Relaxed structures: ZrCoGa2

In ZrCoGa2, every Zr atom was replaced by Ti, Hf or Ta. Each began in the structure of ZrCoGa2, and the atoms and the lattice relaxed within its symmetry.

ZrCoGa2 (Cmcm), relaxed in PBEsol (our DFT code):
{"group": "Cmcm", "cell": {"a": 4.0, "b": 9.421, "c": 6.339}, "sites": [["Co", "4c", 0, 0.2049, 0.25], ["Ga", "8f", 0, 0.3629, 0.5503], ["Zr", "4c", 0, 0.0758, 0.75]]}

ZrCoGa2 (Cmcm), relaxed in vdW-DF2 (VASP):
{"group": "Cmcm", "cell": {"a": 4.139, "b": 9.812, "c": 6.543}, "sites": [["Co", "4c", 0, 0.2047, 0.25], ["Ga", "8f", 0, 0.3632, 0.5485], ["Zr", "4c", 0, 0.0743, 0.75]]}

ZrCoGa2 (Cmcm), relaxed in HSE06 (our DFT code):
{"group": "Cmcm", "cell": {"a": 4.0, "b": 9.462, "c": 6.402}, "sites": [["Co", "4c", 0, 0.2061, 0.25], ["Ga", "8f", 0, 0.3605, 0.5497], ["Zr", "4c", 0, 0.0731, 0.75]]}

TiCoGa2 (Cmcm), relaxed in PBEsol (our DFT code):
{"group": "Cmcm", "cell": {"a": 3.947, "b": 9.08, "c": 6.142}, "sites": [["Co", "4c", 0, 0.1951, 0.25], ["Ga", "8f", 0, 0.3635, 0.5438], ["Ti", "4c", 0, 0.0735, 0.75]]}

TiCoGa2 (Cmcm), relaxed in vdW-DF2 (VASP):
{"group": "Cmcm", "cell": {"a": 4.118, "b": 9.508, "c": 6.274}, "sites": [["Co", "4c", 0, 0.1884, 0.25], ["Ga", "8f", 0, 0.363, 0.5392], ["Ti", "4c", 0, 0.0701, 0.75]]}

HfCoGa2 (Cmcm), relaxed in vdW-DF2 (VASP):
{"group": "Cmcm", "cell": {"a": 4.108, "b": 9.712, "c": 6.532}, "sites": [["Co", "4c", 0, 0.2052, 0.25], ["Ga", "8f", 0, 0.3635, 0.5478], ["Hf", "4c", 0, 0.074, 0.75]]}

TaCoGa2 (Cmcm), relaxed in PBEsol (our DFT code) (doubtful: two programs disagree under PBEsol):
{"group": "Cmcm", "cell": {"a": 3.893, "b": 9.184, "c": 6.21}, "sites": [["Co", "4c", 0, 0.2103, 0.25], ["Ga", "8f", 0, 0.3665, 0.5492], ["Ta", "4c", 0, 0.0708, 0.75]]}

TaCoGa2 (Cmcm), relaxed in vdW-DF2 (VASP):
{"group": "Cmcm", "cell": {"a": 4.009, "b": 9.592, "c": 6.411}, "sites": [["Co", "4c", 0, 0.2113, 0.25], ["Ga", "8f", 0, 0.367, 0.5472], ["Ta", "4c", 0, 0.0672, 0.75]]}

TaCoGa2 (Cmcm), relaxed in HSE06 (our DFT code):
{"group": "Cmcm", "cell": {"a": 3.906, "b": 9.235, "c": 6.213}, "sites": [["Co", "4c", 0, 0.2107, 0.25], ["Ga", "8f", 0, 0.3651, 0.5484], ["Ta", "4c", 0, 0.0676, 0.75]]}

TiCoGa2 (Cmcm), held on the lattice of ZrCoGa2, relaxed in r2SCAN (our DFT code):
{"group": "Cmcm", "cell": {"a": 4.019, "b": 9.484, "c": 6.374}, "sites": [["Co", "4c", 0, 0.196, 0.25], ["Ga", "8f", 0, 0.3604, 0.5442], ["Ti", "4c", 0, 0.0684, 0.75]]}

TiCoGa2 (Cmcm), held on the lattice of ZrCoGa2, relaxed in PBEsol (our DFT code):
{"group": "Cmcm", "cell": {"a": 4.0, "b": 9.421, "c": 6.339}, "sites": [["Co", "4c", 0, 0.1964, 0.25], ["Ga", "8f", 0, 0.3616, 0.5437], ["Ti", "4c", 0, 0.0696, 0.75]]}

TiCoGa2 (Cmcm), held on the lattice of ZrCoGa2, relaxed in vdW-DF2 (VASP):
{"group": "Cmcm", "cell": {"a": 4.14, "b": 9.812, "c": 6.543}, "sites": [["Co", "4c", 0, 0.1874, 0.25], ["Ga", "8f", 0, 0.3607, 0.5379], ["Ti", "4c", 0, 0.0632, 0.75]]}
